Relaxed structures: InP3O9

Biaxial strain was applied to InP3O9 in the (001) plane. Positive strain is tensile. The atoms and the rest of the lattice relaxed, so that the only stress is the imposed one.

InP3O9 (Cc), -0.8% biaxial strain in the (001) plane, relaxed in PBE (VASP):
{"group": "Cc", "cell": {"a": 13.703, "b": 6.64, "c": 9.872, "beta": 127.11}, "sites": [["In", "4a", 0.2517, 0.2351, 0.4988], ["O", "4a", 0.0828, 0.3193, 0.7121], ["O", "4a", 0.0915, 0.4193, 0.3998], ["O", "4a", 0.1162, 0.0502, 0.2889], ["O", "4a", 0.214, 0.1169, 0.6649], ["O", "4a", 0.2989, 0.3391, 0.3399], ["O", "4a", 0.3559, 0.4813, 0.6669], ["O", "4a", 0.387, 0.0048, 0.1094], ["O", "4a", 0.482, 0.4297, 0.9823], ["O", "4a", 0.4903, 0.24, 0.3693], ["P", "4a", 0.0078, 0.4287, 0.7681], ["P", "4a", 0.1067, 0.1016, 0.669], ["P", "4a", 0.3967, 0.4177, 0.3292]]}

InP3O9 (Cc), +0.8% biaxial strain in the (001) plane, relaxed in PBE (VASP):
{"group": "Cc", "cell": {"a": 13.924, "b": 6.747, "c": 9.827, "beta": 127.6}, "sites": [["In", "4a", 0.2479, 0.2614, 0.9996], ["O", "4a", 0.0107, 0.2642, 0.1313], ["O", "4a", 0.016, 0.0628, 0.518], ["O", "4a", 0.1138, 0.499, 0.8895], ["O", "4a", 0.1453, 0.0121, 0.8356], ["O", "4a", 0.1978, 0.1645, 0.1573], ["O", "4a", 0.2878, 0.3733, 0.8337], ["O", "4a", 0.3795, 0.4553, 0.2052], ["O", "4a", 0.4061, 0.077, 0.1012], ["O", "4a", 0.4247, 0.1834, 0.7954], ["P", "4a", 0.1027, 0.0882, 0.1709], ["P", "4a", 0.3933, 0.3964, 0.83], ["P", "4a", 0.4933, 0.0707, 0.7334]]}

InP3O9 (Cc), +1.6% biaxial strain in the (001) plane, relaxed in PBE (VASP):
{"group": "Cc", "cell": {"a": 14.035, "b": 6.801, "c": 9.807, "beta": 127.85}, "sites": [["In", "4a", 0.2477, 0.2598, 0.9988], ["O", "4a", 0.0113, 0.2663, 0.1317], ["O", "4a", 0.0148, 0.0588, 0.518], ["O", "4a", 0.1139, 0.496, 0.8888], ["O", "4a", 0.1459, 0.0091, 0.8367], ["O", "4a", 0.1961, 0.1663, 0.1558], ["O", "4a", 0.2888, 0.3685, 0.8333], ["O", "4a", 0.3773, 0.4581, 0.2022], ["O", "4a", 0.4047, 0.0747, 0.1017], ["O", "4a", 0.4286, 0.1852, 0.7995], ["P", "4a", 0.1024, 0.091, 0.1709], ["P", "4a", 0.3933, 0.3955, 0.8296], ["P", "4a", 0.4938, 0.0706, 0.7342]]}

InP3O9 (Cc), +1.6% biaxial strain in the (001) plane, other dimensions held, relaxed in PBE (VASP):
{"group": "Cc", "cell": {"a": 14.035, "b": 6.801, "c": 9.907, "beta": 127.79}, "sites": [["In", "4a", 0.2521, 0.2401, 0.5011], ["O", "4a", 0.0704, 0.3134, 0.6991], ["O", "4a", 0.0957, 0.427, 0.3964], ["O", "4a", 0.1237, 0.0423, 0.2969], ["O", "4a", 0.2104, 0.1322, 0.6646], ["O", "4a", 0.3045, 0.3332, 0.3461], ["O", "4a", 0.3541, 0.4882, 0.667], ["O", "4a", 0.3862, 0.0042, 0.6125], ["O", "4a", 0.4856, 0.4432, 0.9834], ["O", "4a", 0.4882, 0.2343, 0.3664], ["P", "4a", 0.0061, 0.4285, 0.765], ["P", "4a", 0.1066, 0.1036, 0.6699], ["P", "4a", 0.3977, 0.4094, 0.3302]]}
